Hexagonal Al4B4N4SbAs3 from first principles

Al4B4N4SbAs3 was modelled from AlBNP (P-6m2; itself made from BN by substitution) by replacing P by As, then replacing 25% of the As by Sb in an ordered pattern.

How was it computed?
PBE+D3(BJ): plane-wave DFT (VASP), gave the structure
PET-MAD-S 1.6+D3(BJ): machine-learned potential, relaxed for itself

Computing times, on virtual CPUs of a shared server
Method | k-points | One run
PBE+D3(BJ) (VASP) | 5×5×4 | 2.6 min on 1 CPU
PET-MAD-S 1.6+D3(BJ) | n/a | under 1 s on 1 CPU
One run is the wall time to compute the 16-atom cell from scratch, at fixed geometry with those k-points, plus any analysis of its bands, orbitals and charges, which differs between methods.

A machine-learned potential finds that this structure, once disturbed, distorts and gains at least 75 meV per atom.

Where are the atoms?
The crystal is hexagonal (P-6m2). Its primitive cell in fractional coordinates:
a, b, c = 6.616, 6.616, 6.656 Å; α, β, γ = 90°, 90°, 120°
B 0.9816 0.9908 0
B 0 0.5 0
B 0.5092 0.9908 0
B 0.5092 0.5184 0
N 0.1666 0.3334 0.5
N 0.1666 0.8332 0.5
N 0.6668 0.3334 0.5
N 0.6667 0.8333 0.5
Al 0.3333 0.1667 0.5
Al 0.3337 0.6668 0.5
Al 0.8332 0.1663 0.5
Al 0.8332 0.6668 0.5
Sb 0.3333 0.1667 0
As 0.3317 0.6658 0
As 0.8342 0.1683 0
As 0.8342 0.6658 0

What does the calculation predict?
Band gap (eV): PBE+D3(BJ) gives 0.41
Formation energy (eV/atom): PBE+D3(BJ) gives −0.037, PET-MAD-S 1.6+D3(BJ) gives −0.186
Volume per atom (Å³): PBE+D3(BJ) gives 15.77, PET-MAD-S 1.6+D3(BJ) gives 16.43
Harmonic-mean electron mass (m_e): PBE+D3(BJ) gives 0.218

In PBE+D3(BJ) the gap is indirect; the valence edge is mainly As p and Sb p; the conduction edge is mainly B p.

What is known of its stability?
At 0 K, PET-MAD-S 1.6+D3(BJ) finds it unstable, with imaginary vibration at the zone centre (down to 82i cm⁻¹).